Relaxed structures: HgO

In HgO, a fraction x of the Hg atoms was replaced by Cd. Every composition used one cell of 8 atoms with 4 of these sites, and the atoms and the lattice relaxed.

HgO (Pnma), relaxed in optB88-vdW (VASP):
{"group": "Pnma", "cell": {"a": 6.751, "b": 5.549, "c": 3.611}, "sites": [["Hg", "4c", 0.1152, 0.75, 0.7527], ["O", "4c", 0.1364, 0.25, 0.9118]]}

HgO (Pnma), relaxed in BEEF-vdW (VASP):
{"group": "Pnma", "cell": {"a": 6.802, "b": 5.776, "c": 3.723}, "sites": [["Hg", "4c", 0.1163, 0.75, 0.7572], ["O", "4c", 0.1368, 0.25, 0.9259]]}

CdHgO2 (Pmmn), unstable to distortion according to a learned potential, relaxed in rVV10 (our DFT code) (doubtful):
{"group": "Pmmn", "origin": 2, "cell": {"a": 3.451, "b": 4.801, "c": 6.953}, "sites": [["Cd", "2a", 0.25, 0.25, 0.6225], ["Hg", "2a", 0.25, 0.25, 0.128], ["O", "2b", 0.25, 0.75, 0.1382], ["O", "2b", 0.25, 0.75, 0.6125]]}

CdHgO2 (Pmmn), unstable to distortion according to a learned potential, relaxed in optB88-vdW (VASP):
{"group": "Pmmn", "origin": 2, "cell": {"a": 3.436, "b": 4.777, "c": 6.92}, "sites": [["Cd", "2a", 0.25, 0.25, 0.6226], ["Hg", "2a", 0.25, 0.25, 0.1281], ["O", "2b", 0.25, 0.75, 0.138], ["O", "2b", 0.25, 0.75, 0.6126]]}

CdHgO2 (Pmmn), unstable to distortion according to a learned potential, relaxed in BEEF-vdW (VASP):
{"group": "Pmmn", "origin": 2, "cell": {"a": 3.475, "b": 4.835, "c": 6.996}, "sites": [["Cd", "2a", 0.25, 0.25, 0.6226], ["Hg", "2a", 0.25, 0.25, 0.1281], ["O", "2b", 0.25, 0.75, 0.1382], ["O", "2b", 0.25, 0.75, 0.6126]]}

CdHgO2 (Pmmn), unstable to distortion according to a learned potential, relaxed in r2SCAN+D3(BJ) (our DFT code):
{"group": "Pmmn", "origin": 2, "cell": {"a": 3.385, "b": 4.695, "c": 6.817}, "sites": [["Cd", "2a", 0.25, 0.25, 0.6227], ["Hg", "2a", 0.25, 0.25, 0.1282], ["O", "2b", 0.25, 0.75, 0.1375], ["O", "2b", 0.25, 0.75, 0.613]]}

CdHgO2 (Pmmn), unstable to distortion according to a learned potential, relaxed in LDA (SIESTA):
{"group": "Pmmn", "origin": 2, "cell": {"a": 3.336, "b": 4.693, "c": 6.702}, "sites": [["Cd", "2a", 0.25, 0.25, 0.6241], ["Hg", "2a", 0.25, 0.25, 0.1282], ["O", "2b", 0.25, 0.75, 0.1342], ["O", "2b", 0.25, 0.75, 0.6144]]}

Cd3HgO4 (P2/m), relaxed in rVV10 (our DFT code):
{"group": "P2/m", "cell": {"a": 3.415, "b": 4.8, "c": 6.849, "beta": 90.16}, "sites": [["Cd", "1e", 0.5, 0.5, 0], ["Cd", "2m", 0.0003, 0, 0.2473], ["Hg", "1h", 0.5, 0.5, 0.5], ["O", "1d", 0.5, 0, 0], ["O", "1g", 0.5, 0, 0.5], ["O", "2n", 0.0028, 0.5, 0.2379]]}

Cd3HgO4 (P2/m), relaxed in r2SCAN+D3(BJ) (our DFT code):
{"group": "P2/m", "cell": {"a": 3.348, "b": 4.702, "c": 6.714, "beta": 90.01}, "sites": [["Cd", "1e", 0.5, 0.5, 0], ["Cd", "2m", 0, 0, 0.2474], ["Hg", "1h", 0.5, 0.5, 0.5], ["O", "1d", 0.5, 0, 0], ["O", "1g", 0.5, 0, 0.5], ["O", "2n", 0.0002, 0.5, 0.2385]]}

CdO (Fm-3m), relaxed in BEEF-vdW (VASP):
{"group": "Fm-3m", "cell": {"a": 4.811}, "sites": [["Cd", "4a", 0, 0, 0], ["O", "4b", 0, 0, 0.5]]}
